Crystal record: PbVO4 (I41/amd)

This crystal was modelled from CeVO4 (I41/amd) by replacing Ce by Pb.

Method
PBE: plane-wave DFT (VASP), gave the structure
PET-OMat-S: machine-learned potential, relaxed for itself

Computing times, on virtual CPUs of a shared server
Method | k-points | One run
PBE (VASP) | 6×6×6 | 82 s on 4 CPUs
r2SCAN (VASP) | 6×6×6 | 3.5 min on 4 CPUs
HSE06 (VASP) | 3×3×3 | 6.2 min on 12 CPUs
PET-OMat-S | n/a | under 1 s on 1 CPU
One run is the wall time to compute the 12-atom cell from scratch, at fixed geometry with those k-points, plus any analysis of its bands, orbitals and charges, which differs between methods.

A machine-learned potential finds that this structure, once disturbed, distorts and gains at least 34 meV per atom. The density of states is a broadened average over interpolated bands, and can be 20% or more from the value at the Fermi level itself.

Structure
The crystal is tetragonal (I41/amd). Its primitive cell in fractional coordinates:
a, b, c = 6.13, 6.13, 6.13 Å; α, β, γ = 106.52°, 106.52°, 115.55°
O 0.0819 0.7645 0.6827
O 0.0819 0.3992 0.3173
O 0.2355 0.9181 0.3173
O 0.6681 0.8508 0.1827
O 0.6681 0.4855 0.8173
O 0.6008 0.9181 0.6827
O 0.1492 0.3319 0.8173
O 0.5145 0.3319 0.1827
V 0.25 0.75 0.5
V 0.5 0.5 0
Pb 0 0 0
Pb 0.75 0.25 0.5

Properties
Property | PBE | PET-OMat-S
Formation energy (eV/atom) | −1.745 | n/a
Volume per atom (Å³) | 14.65 | 14.73
Density of states within 0.4 eV of E_F (states/eV per atom) | 0.32 | n/a

It has no band gap in PBE, and the states at the Fermi level are mainly O p and Pb s.

Stability
At 0 K, PET-OMat-S finds it unstable against strain.